Computed properties of Cu2GaBi (P-6m2)

The starting structure is that of SnCu (P6_3/mmc), with Sn replaced by equal parts of Ga and Bi in one ordered arrangement.

The geometry is from PBEsol (GPAW, 550 eV cutoff) under symmetry constraints. Values from the machine-learned potential SevenNet-l3i5 follow a separate relaxation.

Computing times, on virtual CPUs of a shared server
Method | k-points | One run
PBEsol (GPAW) | 10×10×7 | 47 s on 2 CPUs
SevenNet-l3i5 | n/a | under 1 s on 1 CPU
One run is the wall time to compute the 4-atom cell from scratch, at fixed geometry with those k-points, plus any analysis of its bands, orbitals and charges, which differs between methods.

The density of states is a broadened average over interpolated bands, and can be 20% or more from the value at the Fermi level itself. The Fermi velocity is from interpolated bands, which at times puts it 10 to 20% too low.

The crystal is hexagonal (P-6m2). Its primitive cell in extended XYZ format, in Å:
4
Lattice="4.0717 0 0 -2.0358 3.5262 0 0 0 5.0143" pbc="T T T"
Cu 2.036 1.175 3.693
Cu 2.036 1.175 1.321
Ga 0 2.351 2.507
Bi 0 0 0

At 0 K, PBEsol finds no imaginary vibration at the zone centre. In PBEsol it is unstable against its elements.

Property | PBEsol | SevenNet-l3i5
Formation energy (eV/atom) | 0.056 | 0.077
Volume per atom (Å³) | 18.00 | 18.98
Bulk modulus (GPa) | n/a | 77
Density of states at E_F (states/eV per atom) | 0.32 | n/a
Highest phonon at Γ (cm⁻¹) | 247 | 217
Mean Fermi velocity (10⁵ m/s) | 10.5 | n/a

It has no band gap in PBEsol.